Relaxed structures: LaTaO4

In LaTaO4, every La atom was replaced by Al or Ti. Each began in the structure of LaTaO4, and the atoms and the lattice relaxed within its symmetry.

LaTaO4 (P21/c), relaxed in r2SCAN (VASP):
{"group": "P2_1/c", "cell": {"a": 7.676, "b": 5.576, "c": 7.818, "beta": 101.33}, "sites": [["La", "4e", 0.1548, 0.7273, 0.9027], ["O", "4e", 0.1181, 0.0171, 0.6689], ["O", "4e", 0.1651, 0.0093, 0.1363], ["O", "4e", 0.332, 0.1648, 0.4477], ["O", "4e", 0.4467, 0.5841, 0.2903], ["Ta", "4e", 0.333, 0.2345, 0.6987]]}

AlTaO4 (P21/c), relaxed in r2SCAN (VASP):
{"group": "P2_1/c", "cell": {"a": 6.98, "b": 4.885, "c": 7.229, "beta": 100.54}, "sites": [["Al", "4e", 0.1622, 0.7396, 0.3167], ["O", "4e", 0.075, 0.0874, 0.696], ["O", "4e", 0.1888, 0.592, 0.5679], ["O", "4e", 0.302, 0.0615, 0.4111], ["O", "4e", 0.4178, 0.5778, 0.3065], ["Ta", "4e", 0.3177, 0.245, 0.1399]]}

AlTaO4 (P21/c), relaxed in PBEsol (VASP):
{"group": "P2_1/c", "cell": {"a": 6.985, "b": 4.885, "c": 7.223, "beta": 100.42}, "sites": [["Al", "4e", 0.162, 0.7395, 0.3164], ["O", "4e", 0.0756, 0.0879, 0.6954], ["O", "4e", 0.1887, 0.5916, 0.5683], ["O", "4e", 0.3025, 0.062, 0.4108], ["O", "4e", 0.418, 0.5767, 0.3064], ["Ta", "4e", 0.3185, 0.2449, 0.1402]]}

TiTaO4 (P21/c), spin-polarized, relaxed in r2SCAN (VASP):
{"group": "P2_1/c", "cell": {"a": 7.237, "b": 5.11, "c": 7.414, "beta": 100.67}, "sites": [["O", "4e", 0.0788, 0.0884, 0.6973], ["O", "4e", 0.1984, 0.5759, 0.5717], ["O", "4e", 0.3116, 0.0952, 0.4281], ["O", "4e", 0.4247, 0.5882, 0.2983], ["Ta", "4e", 0.3216, 0.2399, 0.1649], ["Ti", "4e", 0.1664, 0.74, 0.8246]]}

TiTaO4 (P21/c), spin-polarized, relaxed in PBEsol (VASP):
{"group": "P2_1/c", "cell": {"a": 7.249, "b": 5.056, "c": 7.344, "beta": 100.78}, "sites": [["O", "4e", 0.0762, 0.085, 0.6979], ["O", "4e", 0.1982, 0.5845, 0.5696], ["O", "4e", 0.3067, 0.0893, 0.4272], ["O", "4e", 0.4262, 0.5854, 0.2995], ["Ta", "4e", 0.3211, 0.241, 0.1688], ["Ti", "4e", 0.1672, 0.7444, 0.8223]]}
